Relaxed structures: BaAu2PbO4

Biaxial strain was applied to BaAu2PbO4 in the (001) plane. Positive strain is tensile. Indices refer to the conventional cell of the ordered crystal (C2/m). The atoms and the rest of the lattice relaxed, so that the only stress is the imposed one.

BaAu2PbO4 (C2/m), -1.5% biaxial strain in the (001) plane, relaxed in PBE:
{"group": "C2/m", "cell": {"a": 12.243, "b": 3.749, "c": 7.007, "beta": 97.75}, "sites": [["Au", "4i", 0.2482, 0.5, 0.7984], ["Ba", "2c", 0, 0, 0.5], ["O", "4i", 0.0839, 0.5, 0.7416], ["O", "4i", 0.0875, 0, 0.1553], ["Pb", "2b", 0, 0.5, 0]]}

BaAu2PbO4 (C2/m), -0.75% biaxial strain in the (001) plane, relaxed in PBE:
{"group": "C2/m", "cell": {"a": 12.335, "b": 3.777, "c": 6.981, "beta": 99.07}, "sites": [["Au", "4i", 0.2479, 0.5, 0.7993], ["Ba", "2c", 0, 0, 0.5], ["O", "4i", 0.0838, 0.5, 0.744], ["O", "4i", 0.0883, 0, 0.1581], ["Pb", "2b", 0, 0.5, 0]]}

BaAu2PbO4 (C2/m), +0.75% biaxial strain in the (001) plane, relaxed in PBE:
{"group": "C2/m", "cell": {"a": 12.521, "b": 3.834, "c": 6.92, "beta": 101.17}, "sites": [["Au", "4i", 0.2478, 0.5, 0.8011], ["Ba", "2c", 0, 0, 0.5], ["O", "4i", 0.0846, 0.5, 0.7477], ["O", "4i", 0.0899, 0, 0.1628], ["Pb", "2b", 0, 0.5, 0]]}

BaAu2PbO4 (C2/m), +1.5% biaxial strain in the (001) plane, relaxed in PBE:
{"group": "C2/m", "cell": {"a": 12.616, "b": 3.863, "c": 6.883, "beta": 102.0}, "sites": [["Au", "4i", 0.2479, 0.5, 0.802], ["Ba", "2c", 0, 0, 0.5], ["O", "4i", 0.0853, 0.5, 0.7489], ["O", "4i", 0.0908, 0, 0.1646], ["Pb", "2b", 0, 0.5, 0]]}

BaAu2PbO4 (C2/m), +1.5% biaxial strain in the (001) plane, other dimensions held, relaxed in PBE:
{"group": "C2/m", "cell": {"a": 12.614, "b": 3.863, "c": 6.954, "beta": 100.32}, "sites": [["Au", "4i", 0.248, 0.5, 0.8011], ["Ba", "2c", 0, 0, 0.5], ["O", "4i", 0.0861, 0.5, 0.7454], ["O", "4i", 0.0907, 0, 0.1608], ["Pb", "2b", 0, 0.5, 0]]}
